Relaxed structures: Ga4AsSb3

The amount of Al in Ga4AsSb3 was varied, by putting it in place of one Ga atom (site 2 of 6) in cells of 64, 32 and 16 atoms. In each cell the atoms and the lattice relaxed.

Ga4AsSb3 (Cm), relaxed in HSE06 (our DFT code):
{"group": "Cm", "cell": {"a": 14.773, "b": 8.527, "c": 7.369, "beta": 109.54}, "sites": [["As", "2a", 0.1851, 0, 0.1195], ["As", "2a", 0.4396, 0.5, 0.6281], ["Ga", "2a", 0.0004, 0.5, 0.0069], ["Ga", "2a", 0.0039, 0, 0.9872], ["Ga", "2a", 0.246, 0, 0.4788], ["Ga", "2a", 0.2587, 0.5, 0.5115], ["Ga", "4b", 0.2477, 0.2383, 0.0034], ["Ga", "4b", 0.4979, 0.26, 0.5052], ["Sb", "2a", 0.1898, 0.5, 0.1287], ["Sb", "2a", 0.4358, 0, 0.6235], ["Sb", "4b", 0.1876, 0.2464, 0.6239], ["Sb", "4b", 0.4372, 0.2539, 0.1254]]}

Ga4AsSb3 (Cm), relaxed in PBEsol (our DFT code):
{"group": "Cm", "cell": {"a": 14.71, "b": 8.499, "c": 7.341, "beta": 109.59}, "sites": [["As", "2a", 0.0603, 0, 0.3717], ["As", "2a", 0.3148, 0.5, 0.8806], ["Ga", "2a", 0.2411, 0, 0.4884], ["Ga", "2a", 0.2541, 0.5, 0.5218], ["Ga", "2a", 0.496, 0.5, 0.013], ["Ga", "2a", 0.4997, 0, 0.9925], ["Ga", "4b", 0.0023, 0.2398, 0.4945], ["Ga", "4b", 0.2526, 0.262, 0.9967], ["Sb", "2a", 0.0641, 0.5, 0.3761], ["Sb", "2a", 0.31, 0, 0.8715], ["Sb", "4b", 0.0627, 0.2457, 0.8745], ["Sb", "4b", 0.3123, 0.2535, 0.3764]]}

Ga4AsSb3 (Cm), relaxed in vdW-DF3-opt2 (Quantum ESPRESSO):
{"group": "Cm", "cell": {"a": 14.818, "b": 8.56, "c": 7.395, "beta": 109.59}, "sites": [["As", "2a", 0.0603, 0, 0.3718], ["As", "2a", 0.3147, 0.5, 0.8805], ["Ga", "2a", 0.2414, 0, 0.4887], ["Ga", "2a", 0.254, 0.5, 0.5212], ["Ga", "2a", 0.4961, 0.5, 0.0126], ["Ga", "2a", 0.4997, 0, 0.9923], ["Ga", "4b", 0.0022, 0.2403, 0.4947], ["Ga", "4b", 0.2525, 0.2616, 0.9971], ["Sb", "2a", 0.0641, 0.5, 0.3758], ["Sb", "2a", 0.3101, 0, 0.8716], ["Sb", "4b", 0.0627, 0.2459, 0.8744], ["Sb", "4b", 0.3124, 0.2535, 0.3765]]}

Ga4AsSb3 (Cm), relaxed in r2SCAN+D3(BJ) (our DFT code):
{"group": "Cm", "cell": {"a": 14.676, "b": 8.47, "c": 7.319, "beta": 109.55}, "sites": [["As", "2a", 0.185, 0, 0.1192], ["As", "2a", 0.4397, 0.5, 0.6285], ["Ga", "2a", 0.0005, 0.5, 0.0076], ["Ga", "2a", 0.004, 0, 0.9872], ["Ga", "2a", 0.246, 0, 0.4781], ["Ga", "2a", 0.2591, 0.5, 0.512], ["Ga", "4b", 0.2475, 0.238, 0.0031], ["Ga", "4b", 0.4978, 0.2602, 0.5054], ["Sb", "2a", 0.19, 0.5, 0.1288], ["Sb", "2a", 0.4358, 0, 0.6238], ["Sb", "4b", 0.1875, 0.2464, 0.6235], ["Sb", "4b", 0.4371, 0.2541, 0.1254]]}

Ga4AsSb3 (Cm), relaxed in HSEsol (our DFT code):
{"group": "Cm", "cell": {"a": 14.616, "b": 8.439, "c": 7.3, "beta": 109.52}, "sites": [["As", "2a", 0.0604, 0, 0.3718], ["As", "2a", 0.315, 0.5, 0.8807], ["Ga", "2a", 0.2412, 0, 0.4883], ["Ga", "2a", 0.2541, 0.5, 0.5218], ["Ga", "2a", 0.4961, 0.5, 0.0129], ["Ga", "2a", 0.4997, 0, 0.9933], ["Ga", "4b", 0.0021, 0.2399, 0.4947], ["Ga", "4b", 0.2524, 0.2618, 0.9965], ["Sb", "2a", 0.0643, 0.5, 0.3765], ["Sb", "2a", 0.3101, 0, 0.8712], ["Sb", "4b", 0.0627, 0.246, 0.8745], ["Sb", "4b", 0.3124, 0.2536, 0.376]]}

Ga4AsSb3 (Cm), relaxed in LDA (CP2K):
{"group": "Cm", "cell": {"a": 14.594, "b": 8.424, "c": 7.272, "beta": 109.57}, "sites": [["As", "2a", 0.1852, 0, 0.1198], ["As", "2a", 0.4396, 0.5, 0.6279], ["Ga", "2a", 0.0004, 0.5, 0.0072], ["Ga", "2a", 0.0039, 0, 0.9875], ["Ga", "2a", 0.2462, 0, 0.4796], ["Ga", "2a", 0.2587, 0.5, 0.5116], ["Ga", "4b", 0.2476, 0.2385, 0.0033], ["Ga", "4b", 0.4979, 0.2597, 0.505], ["Sb", "2a", 0.1898, 0.5, 0.1285], ["Sb", "2a", 0.4359, 0, 0.6237], ["Sb", "4b", 0.1875, 0.2466, 0.6236], ["Sb", "4b", 0.4371, 0.254, 0.1251]]}

Al substituting for Ga (site 2 of 6) in Ga4AsSb3 (Cm), 3.12% Al, relaxed in HSE06 (our DFT code):
64
Lattice="-2.4601 8.5216 6.9521 -2.4601 -8.5216 6.9521 14.7629 0 0.0007" pbc="T T T"
Ga 7.37 0 0.047
As 2.443 0 0.831
Sb 9.866 0 0.896
Ga 2.455 0 3.329
Ga 6.108 -2.216 3.513
Ga 13.487 -2.048 3.512
Ga 13.487 2.048 3.512
Ga 6.108 2.216 3.513
Ga 2.561 -4.26 3.555
Ga 9.942 0 3.557
Ga 2.561 4.26 3.555
Sb 12.279 -4.262 4.338
Sb 8.615 -2.162 4.34
Sb 1.233 -2.1 4.338
Sb 4.899 0 4.337
Sb 1.233 2.1 4.338
Sb 8.615 2.162 4.34
Sb 12.279 4.262 4.338
As 4.943 -4.261 4.367
As 12.325 0 4.367
As 4.943 4.261 4.367
Ga 5.011 -4.26 6.862
Ga -2.37 0 6.861
Ga 5.011 4.26 6.862
Ga 1.191 -6.489 6.976
Ga 8.568 -6.29 6.977
Ga -2.475 -4.262 7.001
Ga 8.569 -2.23 6.977
Ga 1.187 -2.031 6.975
Ga 4.909 0 7
Ga 1.187 2.031 6.975
Ga 8.569 2.23 6.977
Ga -2.475 4.262 7.001
Ga 8.568 6.29 6.977
Ga 1.191 6.489 6.976
Sb 3.688 -6.357 7.826
Sb 11.066 -6.428 7.825
Sb 0.023 -4.261 7.847
As 7.359 -4.26 7.784
Sb 3.685 -2.164 7.825
Sb 11.068 -2.096 7.825
As -0.022 0 7.782
Sb 7.405 0 7.849
Sb 11.068 2.096 7.825
Sb 3.685 2.164 7.825
Sb 0.023 4.261 7.847
As 7.359 4.26 7.784
Sb 3.688 6.357 7.826
Sb 11.066 6.428 7.825
Ga 7.376 -4.261 10.28
Ga -0.005 0 10.278
Ga 7.376 4.261 10.28
Ga 3.648 -2.216 10.465
Ga 11.03 -2.046 10.463
Ga 7.481 0 10.508
Ga 11.03 2.046 10.463
Ga 3.648 2.216 10.465
Sb 6.155 -2.162 11.292
Sb -1.226 -2.099 11.29
Sb 2.439 0 11.288
As 9.866 0 11.319
Sb -1.226 2.099 11.29
Sb 6.155 2.162 11.292
Al -4.814 0 13.807

Al substituting for Ga (site 2 of 6) in Ga4AsSb3 (Cm), 3.12% Al, relaxed in PBEsol (our DFT code):
64
Lattice="-2.4467 8.4932 6.9283 -2.4467 -8.4932 6.9283 14.6909 0 0.0037" pbc="T T T"
Ga 7.33 0 0.051
As 2.438 0 0.831
Sb 9.82 0 0.896
Ga 2.444 0 3.315
Ga 2.554 -4.246 3.544
Ga 6.076 -2.21 3.504
Ga 13.419 -2.04 3.506
Ga 9.898 0 3.548
Ga 13.419 2.04 3.506
Ga 6.076 2.21 3.504
Ga 2.554 4.246 3.544
Sb 12.219 -4.248 4.331
Sb 8.576 -2.154 4.326
Sb 1.23 -2.093 4.322
Sb 4.876 0 4.328
Sb 1.23 2.093 4.322
Sb 8.576 2.154 4.326
Sb 12.219 4.248 4.331
As 4.923 -4.247 4.355
As 12.268 0 4.356
As 4.923 4.247 4.355
Ga 4.991 -4.245 6.837
Ga -2.354 0 6.834
Ga 4.991 4.245 6.837
Ga 1.18 -2.022 6.95
Ga 1.18 2.022 6.95
Ga 1.186 -6.469 6.95
Ga 8.523 -6.266 6.954
Ga -2.465 -4.248 6.98
Ga 8.526 -2.225 6.953
Ga 4.883 0 6.981
Ga 8.526 2.225 6.953
Ga -2.465 4.248 6.98
Ga 8.523 6.266 6.954
Ga 1.186 6.469 6.95
Sb 11.01 -6.407 7.805
Sb 3.672 -6.331 7.802
Sb 0.027 -4.247 7.821
As 7.324 -4.245 7.759
Sb 3.668 -2.161 7.802
Sb 11.016 -2.085 7.801
As -0.02 0 7.756
Sb 7.373 0 7.823
Sb 11.016 2.085 7.801
Sb 3.668 2.161 7.802
Sb 0.027 4.247 7.821
As 7.324 4.245 7.759
Sb 3.672 6.331 7.802
Sb 11.01 6.407 7.805
Ga 7.34 -4.247 10.241
Ga -0.004 0 10.238
Ga 7.34 4.247 10.241
Ga 3.629 -2.209 10.432
Ga 10.976 -2.039 10.429
Ga 10.976 2.039 10.429
Ga 3.629 2.209 10.432
Ga 7.45 0 10.474
Sb 6.129 -2.154 11.254
Sb -1.215 -2.093 11.251
Sb 2.428 0 11.254
As 9.823 0 11.277
Sb -1.215 2.093 11.251
Sb 6.129 2.154 11.254
Al -4.783 0 13.756

Al substituting for Ga (site 2 of 6) in Ga4AsSb3 (Cm), 3.12% Al, relaxed in r2SCAN (our DFT code):
64
Lattice="-2.4562 8.5098 6.9417 -2.4562 -8.5098 6.9417 14.7431 0 0.0021" pbc="T T T"
Ga 7.36 0 0.049
As 2.442 0 0.831
Sb 9.853 0 0.896
Ga 2.453 0 3.322
Ga 6.1 -2.214 3.509
Ga 13.468 -2.044 3.51
Ga 13.468 2.044 3.51
Ga 6.1 2.214 3.509
Ga 2.561 -4.255 3.552
Ga 9.932 0 3.555
Ga 2.561 4.255 3.552
Sb 12.262 -4.257 4.334
Sb 8.604 -2.159 4.333
Sb 1.231 -2.096 4.331
Sb 4.892 0 4.332
Sb 1.231 2.096 4.331
Sb 8.604 2.159 4.333
Sb 12.262 4.257 4.334
As 4.938 -4.255 4.362
As 12.31 0 4.363
As 4.938 4.255 4.362
Ga -2.365 0 6.849
Ga 5.006 -4.254 6.852
Ga 5.006 4.254 6.852
Ga 1.191 -6.482 6.965
Ga 8.555 -6.279 6.968
Ga -2.472 -4.256 6.993
Ga 8.558 -2.229 6.967
Ga 1.186 -2.026 6.965
Ga 4.903 0 6.992
Ga 1.186 2.026 6.965
Ga 8.558 2.229 6.967
Ga -2.472 4.256 6.993
Ga 8.555 6.279 6.968
Ga 1.191 6.482 6.965
Sb 11.049 -6.418 7.816
Sb 3.684 -6.347 7.815
Sb 0.024 -4.255 7.836
As 7.349 -4.254 7.772
Sb 3.68 -2.162 7.814
Sb 11.054 -2.092 7.814
As -0.021 0 7.77
Sb 7.396 0 7.838
Sb 11.054 2.092 7.814
Sb 3.68 2.162 7.814
Sb 0.024 4.255 7.836
As 7.349 4.254 7.772
Sb 3.684 6.347 7.815
Sb 11.049 6.418 7.816
Ga 7.367 -4.255 10.263
Ga -0.004 0 10.26
Ga 7.367 4.255 10.263
Ga 11.016 -2.042 10.448
Ga 11.016 2.042 10.448
Ga 3.643 -2.214 10.45
Ga 7.474 0 10.494
Ga 3.643 2.214 10.45
Sb 6.148 -2.16 11.275
Sb -1.223 -2.096 11.273
Sb 2.435 0 11.272
As 9.855 0 11.302
Sb -1.223 2.096 11.273
Sb 6.148 2.16 11.275
Al -4.803 0 13.785

Al substituting for Ga (site 2 of 6) in Ga4AsSb3 (Cm), 3.12% Al, relaxed in r2SCAN+D3(BJ) (our DFT code):
64
Lattice="-2.4434 8.4652 6.9056 -2.4434 -8.4652 6.9056 14.6668 0 0.0024" pbc="T T T"
Ga 7.322 0 0.05
As 2.43 0 0.826
Sb 9.803 0 0.892
Ga 2.441 0 3.303
Ga 2.549 -4.232 3.535
Ga 6.068 -2.203 3.492
Ga 13.398 -2.033 3.493
Ga 9.882 0 3.538
Ga 13.398 2.033 3.493
Ga 6.068 2.203 3.492
Ga 2.549 4.232 3.535
As 4.913 -4.232 4.34
Sb 12.198 -4.235 4.312
Sb 1.225 -2.085 4.307
Sb 8.56 -2.148 4.31
Sb 4.867 0 4.31
As 12.246 0 4.341
Sb 1.225 2.085 4.307
Sb 8.56 2.148 4.31
As 4.913 4.232 4.34
Sb 12.198 4.235 4.312
Ga 4.981 -4.231 6.816
Ga -2.351 0 6.813
Ga 4.981 4.231 6.816
Ga 1.185 -6.448 6.929
Ga 8.51 -6.245 6.932
Ga 8.513 -2.218 6.931
Ga 1.179 -2.015 6.928
Ga 1.179 2.015 6.928
Ga 8.513 2.218 6.931
Ga 8.51 6.245 6.932
Ga 1.185 6.448 6.929
Ga -2.459 -4.234 6.957
Ga 4.878 0 6.957
Ga -2.459 4.234 6.957
As 7.31 -4.231 7.731
As -0.022 0 7.728
As 7.31 4.231 7.731
Sb 10.991 -6.385 7.776
Sb 3.665 -6.312 7.774
Sb 0.025 -4.233 7.796
Sb 3.661 -2.152 7.774
Sb 10.996 -2.08 7.773
Sb 7.359 0 7.797
Sb 10.996 2.08 7.773
Sb 3.661 2.152 7.774
Sb 0.025 4.233 7.796
Sb 3.665 6.312 7.774
Sb 10.991 6.385 7.776
Ga 7.329 -4.232 10.207
Ga -0.004 0 10.204
Ga 7.329 4.232 10.207
Ga 3.624 -2.203 10.397
Ga 10.959 -2.031 10.394
Ga 7.437 0 10.441
Ga 10.959 2.031 10.394
Ga 3.624 2.203 10.397
Sb -1.216 -2.085 11.214
Sb 6.116 -2.148 11.216
Sb 2.423 0 11.213
As 9.804 0 11.243
Sb -1.216 2.085 11.214
Sb 6.116 2.148 11.216
Al -4.777 0 13.713

Al substituting for Ga (site 2 of 6) in Ga4AsSb3 (Cm), 3.12% Al, relaxed in HSEsol (our DFT code):
64
Lattice="-2.4358 8.4311 6.8841 -2.4358 -8.4311 6.8841 14.6161 0 0.0003" pbc="T T T"
Ga 7.297 0 0.046
As 2.427 0 0.826
Sb 9.768 0 0.889
Ga 2.433 0 3.295
Ga 2.537 -4.215 3.522
Ga 6.047 -2.194 3.479
Ga 13.351 -2.025 3.48
Ga 9.845 0 3.524
Ga 13.351 2.025 3.48
Ga 6.047 2.194 3.479
Ga 2.537 4.215 3.522
As 4.895 -4.215 4.326
Sb 12.156 -4.218 4.296
Sb 1.221 -2.077 4.295
Sb 8.53 -2.139 4.296
Sb 4.851 0 4.295
As 12.203 0 4.326
Sb 1.221 2.077 4.295
Sb 8.53 2.139 4.296
As 4.895 4.215 4.326
Sb 12.156 4.218 4.296
Ga 4.962 -4.213 6.794
Ga -2.345 0 6.793
Ga 4.962 4.213 6.794
Ga 1.181 -6.42 6.907
Ga 8.479 -6.221 6.909
Ga -2.451 -4.217 6.933
Ga 8.483 -2.207 6.908
Ga 1.174 -2.009 6.906
Ga 4.86 0 6.932
Ga 1.174 2.009 6.906
Ga 8.483 2.207 6.908
Ga -2.451 4.217 6.933
Ga 8.479 6.221 6.909
Ga 1.181 6.42 6.907
Sb 3.652 -6.287 7.749
As 7.284 -4.213 7.707
Sb 3.647 -2.142 7.749
Sb 10.958 -2.072 7.746
As -0.022 0 7.705
Sb 3.647 2.142 7.749
Sb 10.958 2.072 7.746
As 7.284 4.213 7.707
Sb 3.652 6.287 7.749
Sb 10.95 -6.357 7.751
Sb 0.024 -4.216 7.771
Sb 7.332 0 7.771
Sb 0.024 4.216 7.771
Sb 10.95 6.357 7.751
Ga 7.302 -4.215 10.176
Ga -0.005 0 10.174
Ga 7.302 4.215 10.176
Ga 3.61 -2.194 10.363
Ga 10.92 -2.023 10.358
Ga 7.407 0 10.405
Ga 10.92 2.023 10.358
Ga 3.61 2.194 10.363
Sb -1.213 -2.076 11.179
Sb 6.093 -2.14 11.181
Sb 2.414 0 11.177
As 9.767 0 11.202
Sb -1.213 2.076 11.179
Sb 6.093 2.14 11.181
Al -4.764 0 13.672

Al substituting for Ga (site 2 of 6) in Ga4AsSb3 (Cm), 3.12% Al, relaxed in LDA (CP2K):
64
Lattice="-2.4269 8.4142 6.8631 -2.4269 -8.4142 6.8631 14.577 0 0.0056" pbc="T T T"
Ga 7.276 0 0.051
As 2.416 0 0.825
Sb 9.741 0 0.887
Ga 2.427 0 3.294
Ga 2.53 -4.207 3.51
Ga 6.034 -2.184 3.469
Ga 13.319 -2.026 3.473
Ga 9.816 0 3.514
Ga 13.319 2.026 3.473
Ga 6.034 2.184 3.469
Ga 2.53 4.207 3.51
As 4.884 -4.207 4.313
Sb 12.125 -4.209 4.29
Sb 1.218 -2.074 4.281
Sb 8.507 -2.134 4.287
Sb 4.839 0 4.287
As 12.171 0 4.314
Sb 1.218 2.074 4.281
Sb 8.507 2.134 4.287
As 4.884 4.207 4.313
Sb 12.125 4.209 4.29
Ga 4.95 -4.206 6.778
Ga -2.339 0 6.774
Ga 4.95 4.206 6.778
Ga 1.181 -6.405 6.885
Ga 8.463 -6.212 6.89
Ga -2.441 -4.208 6.913
Ga 8.466 -2.2 6.89
Ga 1.175 -2.007 6.884
Ga 4.849 0 6.915
Ga 1.175 2.007 6.884
Ga 8.466 2.2 6.89
Ga -2.441 4.208 6.913
Ga 8.463 6.212 6.89
Ga 1.181 6.405 6.885
Sb 3.643 -6.274 7.727
Sb 10.927 -6.346 7.731
Sb 0.026 -4.207 7.747
As 7.269 -4.206 7.689
Sb 3.64 -2.138 7.727
Sb 10.931 -2.069 7.728
As -0.019 0 7.684
Sb 7.314 0 7.75
Sb 3.64 2.138 7.727
Sb 10.931 2.069 7.728
Sb 0.026 4.207 7.747
As 7.269 4.206 7.689
Sb 3.643 6.274 7.727
Sb 10.927 6.346 7.731
Ga 7.286 -4.207 10.156
Ga -0.001 0 10.152
Ga 7.286 4.207 10.156
Ga 3.607 -2.184 10.332
Ga 10.896 -2.024 10.331
Ga 10.896 2.024 10.331
Ga 3.607 2.184 10.332
Ga 7.388 0 10.375
Sb -1.207 -2.074 11.145
Sb 6.08 -2.134 11.15
Sb 2.411 0 11.148
Sb -1.207 2.074 11.145
Sb 6.08 2.134 11.15
As 9.745 0 11.175
Al -4.749 0 13.632

Al substituting for Ga (site 2 of 6) in Ga4AsSb3 (Cm), 6.25% Al, relaxed in HSE06 (our DFT code):
32
Lattice="0 -8.5332 0 -4.9212 -4.2666 -6.9517 9.8366 4.2666 -6.9476" pbc="T T T"
Ga 4.897 -4.267 -13.848
Ga 3.64 -6.483 -10.389
Ga 3.64 -2.05 -10.389
Ga 0.098 -8.533 -10.346
Sb 6.149 -6.43 -9.562
Sb 2.434 -4.267 -9.564
Sb 6.149 -2.103 -9.562
As 2.481 -8.533 -9.535
Ga 2.546 0 -7.04
Ga -1.273 -6.302 -6.926
Ga 2.446 -4.267 -6.903
Ga -1.273 -2.231 -6.926
Ga 6.102 -2.032 -6.924
Ga 6.102 2.032 -6.924
Sb -2.439 -8.533 -6.056
Sb 1.225 -6.434 -6.078
As -2.479 -4.267 -6.12
Sb 4.943 -4.267 -6.054
Sb 8.601 -2.17 -6.077
Sb 1.225 -2.1 -6.078
As 4.894 0 -6.118
Sb 8.601 2.17 -6.077
Ga -2.467 -4.267 -3.622
Ga 4.91 0 -3.622
Ga -2.361 -8.533 -3.397
Ga 1.185 -6.484 -3.44
Ga 1.185 -2.049 -3.44
As 0.023 -8.533 -2.585
Sb 3.693 -6.43 -2.612
Sb -0.023 -4.267 -2.614
Sb 3.693 -2.103 -2.612
Al 0.105 0 -0.096

Al substituting for Ga (site 2 of 6) in Ga4AsSb3 (Cm), 6.25% Al, relaxed in PBEsol (our DFT code):
32
Lattice="0 -8.5032 0 -4.9003 -4.2516 -6.9227 9.788 4.2516 -6.9138" pbc="T T T"
Ga 4.867 -4.252 -13.78
Ga 0.098 -8.503 -10.299
Ga 3.617 -6.46 -10.34
Ga 3.617 -2.043 -10.34
As 2.469 -8.503 -9.491
Sb 6.118 -6.407 -9.52
Sb 2.418 -4.252 -9.517
Sb 6.118 -2.096 -9.52
Ga 2.535 0 -7.01
Ga -1.27 -6.279 -6.898
Ga 2.43 -4.252 -6.867
Ga -1.27 -2.224 -6.898
Ga 6.067 -2.022 -6.894
Ga 6.067 2.022 -6.894
Sb 1.218 -6.414 -6.051
As -2.462 -4.252 -6.091
Sb 1.218 -2.089 -6.051
As 4.868 0 -6.09
Sb -2.428 -8.503 -6.031
Sb 4.92 -4.252 -6.026
Sb 8.555 -2.163 -6.046
Sb 8.555 2.163 -6.046
Ga -2.457 -4.252 -3.608
Ga 4.884 0 -3.607
Ga -2.348 -8.503 -3.382
Ga 1.176 -6.461 -3.424
Ga 1.176 -2.042 -3.424
As 0.025 -8.503 -2.579
Sb 3.675 -6.406 -2.601
Sb -0.024 -4.252 -2.598
Sb 3.675 -2.097 -2.601
Al 0.109 0 -0.098

Al substituting for Ga (site 2 of 6) in Ga4AsSb3 (Cm), 6.25% Al, relaxed in r2SCAN (our DFT code):
32
Lattice="0 -8.5231 0 -4.9153 -4.2615 -6.9423 9.8233 4.2615 -6.9372" pbc="T T T"
Ga 4.888 -4.262 -13.826
Ga 3.634 -6.476 -10.373
Ga 3.634 -2.047 -10.373
Ga 0.099 -8.523 -10.33
As 2.479 -8.523 -9.52
Sb 6.141 -6.423 -9.549
Sb 2.429 -4.262 -9.549
Sb 6.141 -2.1 -9.549
Ga 2.544 0 -7.032
Ga -1.271 -6.293 -6.917
Ga 2.441 -4.262 -6.891
Ga -1.271 -2.23 -6.917
Ga 6.092 -2.027 -6.914
Ga 6.092 2.027 -6.914
Sb 1.223 -6.426 -6.07
As -2.473 -4.262 -6.111
Sb 8.587 -2.166 -6.067
Sb 1.223 -2.097 -6.07
As 4.886 0 -6.11
Sb 8.587 2.166 -6.067
Sb -2.436 -8.523 -6.048
Sb 4.936 -4.262 -6.045
Ga -2.464 -4.262 -3.619
Ga 4.903 0 -3.619
Ga -2.357 -8.523 -3.391
Ga 1.182 -6.477 -3.436
Ga 1.182 -2.046 -3.436
As 0.024 -8.523 -2.583
Sb 3.688 -6.423 -2.609
Sb -0.023 -4.262 -2.609
Sb 3.688 -2.1 -2.609
Al 0.108 0 -0.098

Al substituting for Ga (site 2 of 6) in Ga4AsSb3 (Cm), 6.25% Al, relaxed in r2SCAN+D3(BJ) (our DFT code):
32
Lattice="0 -8.4788 0 -4.8898 -4.2394 -6.9064 9.772 4.2394 -6.9009" pbc="T T T"
Ga 4.862 -4.239 -13.753
Ga 0.1 -8.479 -10.275
Ga 3.614 -6.442 -10.318
Ga 3.614 -2.036 -10.318
As 2.466 -8.479 -9.47
Sb 6.109 -6.39 -9.5
Sb 2.416 -4.239 -9.499
Sb 6.109 -2.089 -9.5
Ga 2.532 0 -6.996
Ga -1.265 -6.26 -6.881
Ga 2.429 -4.239 -6.854
Ga -1.265 -2.219 -6.881
Ga 6.059 -2.016 -6.879
Ga 6.059 2.016 -6.879
As -2.46 -4.239 -6.08
As 4.86 0 -6.079
Sb -2.423 -8.479 -6.016
Sb 1.217 -6.394 -6.038
Sb 4.911 -4.239 -6.013
Sb 8.541 -2.156 -6.035
Sb 1.217 -2.085 -6.038
Sb 8.541 2.156 -6.035
Ga -2.45 -4.239 -3.602
Ga 4.877 0 -3.602
Ga -2.343 -8.479 -3.373
Ga 1.175 -6.444 -3.417
Ga 1.175 -2.035 -3.417
As 0.024 -8.479 -2.57
Sb 3.669 -6.389 -2.596
Sb -0.023 -4.239 -2.595
Sb 3.669 -2.09 -2.596
Al 0.108 0 -0.098

Al substituting for Ga (site 2 of 6) in Ga4AsSb3 (Cm), 6.25% Al, relaxed in HSEsol (our DFT code):
32
Lattice="0 -8.4444 0 -4.8733 -4.2222 -6.8839 9.7454 4.2222 -6.8832" pbc="T T T"
Ga 4.853 -4.222 -13.714
Ga 3.607 -6.416 -10.288
Ga 3.607 -2.028 -10.288
Ga 0.101 -8.444 -10.245
Sb 6.094 -6.364 -9.472
Sb 2.412 -4.222 -9.471
Sb 6.094 -2.08 -9.472
As 2.46 -8.444 -9.443
Ga 2.526 0 -6.974
Ga -1.258 -6.237 -6.86
Ga -1.258 -2.208 -6.86
Ga 6.043 -2.009 -6.86
Ga 6.043 2.009 -6.86
Ga 2.425 -4.222 -6.836
As -2.447 -4.222 -6.058
As 4.848 0 -6.061
Sb -2.415 -8.444 -5.997
Sb 1.216 -6.368 -6.021
Sb 4.898 -4.222 -5.996
Sb 1.216 -2.076 -6.021
Sb 8.516 -2.146 -6.018
Sb 8.516 2.146 -6.018
Ga -2.441 -4.222 -3.588
Ga 4.865 0 -3.591
Ga -2.338 -8.444 -3.364
Ga 1.174 -6.417 -3.409
Ga 1.174 -2.028 -3.409
As 0.023 -8.444 -2.567
Sb 3.659 -6.364 -2.588
Sb -0.022 -4.222 -2.587
Sb 3.659 -2.081 -2.588
Al 0.107 0 -0.097

Al substituting for Ga (site 2 of 6) in Ga4AsSb3 (Cm), 6.25% Al, relaxed in LDA (CP2K):
32
Lattice="0 -8.4293 0 -4.8614 -4.2147 -6.8644 9.7076 4.2147 -6.8536" pbc="T T T"
Ga 4.828 -4.215 -13.665
Ga 3.589 -6.4 -10.253
Ga 3.589 -2.029 -10.253
Ga 0.089 -8.429 -10.213
As 2.445 -8.429 -9.412
Sb 6.066 -6.352 -9.437
Sb 2.397 -4.215 -9.437
Sb 6.066 -2.078 -9.437
Ga 2.509 0 -6.947
Ga -1.257 -6.228 -6.839
Ga 2.412 -4.215 -6.81
Ga -1.257 -2.202 -6.839
Ga 6.021 -2.008 -6.834
Ga 6.021 2.008 -6.834
Sb -2.41 -8.429 -5.981
Sb 1.208 -6.356 -6
As -2.446 -4.215 -6.039
Sb 4.877 -4.215 -5.975
Sb 1.208 -2.074 -6
Sb 8.486 -2.143 -5.994
As 4.828 0 -6.036
Sb 8.486 2.143 -5.994
Ga -2.436 -4.215 -3.571
Ga 4.845 0 -3.569
Ga -2.336 -8.429 -3.356
Ga 1.169 -6.402 -3.397
Ga 1.169 -2.027 -3.397
As 0.022 -8.429 -2.556
Sb 3.644 -6.351 -2.578
Sb -0.024 -4.215 -2.578
Sb 3.644 -2.078 -2.578
Al 0.103 0 -0.094

Al substituting for Ga (site 2 of 6) in Ga4AsSb3 (Cm), 12.5% Al, relaxed in HSE06 (our DFT code):
16
Lattice="-2.4658 0 6.9469 7.3889 -4.2646 -0.003 7.3889 4.2646 -0.003" pbc="T T T"
Ga 3.652 -2.034 0.023
Ga 7.37 0 0.05
Ga 3.652 2.034 0.023
As 2.444 0 0.83
Sb 6.151 -2.17 0.866
Sb 9.872 0 0.891
Sb 6.151 2.17 0.866
Ga 2.456 0 3.328
Ga 6.11 -2.214 3.504
Ga 9.95 0 3.549
Ga 6.11 2.214 3.504
Sb 8.621 -2.162 4.33
Sb 4.902 0 4.334
Sb 8.621 2.162 4.33
As 12.337 0 4.357
Al -2.359 0 6.851

Al substituting for Ga (site 2 of 6) in Ga4AsSb3 (Cm), 12.5% Al, relaxed in PBEsol (our DFT code):
16
Lattice="-2.457 0 6.9127 7.3617 -4.2465 -0.0033 7.3617 4.2465 -0.0033" pbc="T T T"
Ga 3.637 -2.024 0.022
Ga 3.637 2.024 0.022
Ga 7.341 0 0.056
As 2.441 0 0.828
Sb 6.126 -2.162 0.862
Sb 9.835 0 0.885
Sb 6.126 2.162 0.862
Ga 2.448 0 3.312
Ga 6.085 -2.204 3.487
Ga 9.917 0 3.533
Ga 6.085 2.204 3.487
Sb 8.588 -2.152 4.305
Sb 4.882 0 4.317
As 12.293 0 4.329
Sb 8.588 2.152 4.305
Al -2.344 0 6.815

Al substituting for Ga (site 2 of 6) in Ga4AsSb3 (Cm), 12.5% Al, relaxed in r2SCAN (our DFT code):
16
Lattice="-2.4634 0 6.9379 7.3814 -4.2596 -0.0032 7.3814 4.2596 -0.0032" pbc="T T T"
Ga 3.647 -2.029 0.023
Ga 3.647 2.029 0.023
Ga 7.361 0 0.052
As 2.443 0 0.829
Sb 6.143 -2.167 0.866
Sb 9.861 0 0.889
Sb 6.143 2.167 0.866
Ga 2.454 0 3.322
Ga 6.103 -2.212 3.5
Ga 9.942 0 3.545
Ga 6.103 2.212 3.5
Sb 8.612 -2.161 4.323
Sb 4.896 0 4.33
As 12.326 0 4.349
Sb 8.612 2.161 4.323
Al -2.354 0 6.84

Al substituting for Ga (site 2 of 6) in Ga4AsSb3 (Cm), 12.5% Al, relaxed in vdW-DF3-opt2 (Quantum ESPRESSO):
16
Lattice="-2.4753 0 6.9692 7.4115 -4.2807 -0.0052 7.4115 4.2807 -0.0052" pbc="T T T"
Ga 3.662 -2.042 0.018
Ga 3.662 2.042 0.018
Ga 7.39 0 0.054
As 2.452 0 0.832
Sb 6.169 -2.181 0.867
Sb 9.904 0 0.89
Sb 6.169 2.181 0.867
Ga 2.461 0 3.338
Ga 6.126 -2.219 3.513
Ga 6.126 2.219 3.513
Ga 9.982 0 3.557
Sb 8.646 -2.169 4.338
Sb 8.646 2.169 4.338
Sb 4.914 0 4.352
As 12.377 0 4.368
Al -2.367 0 6.873
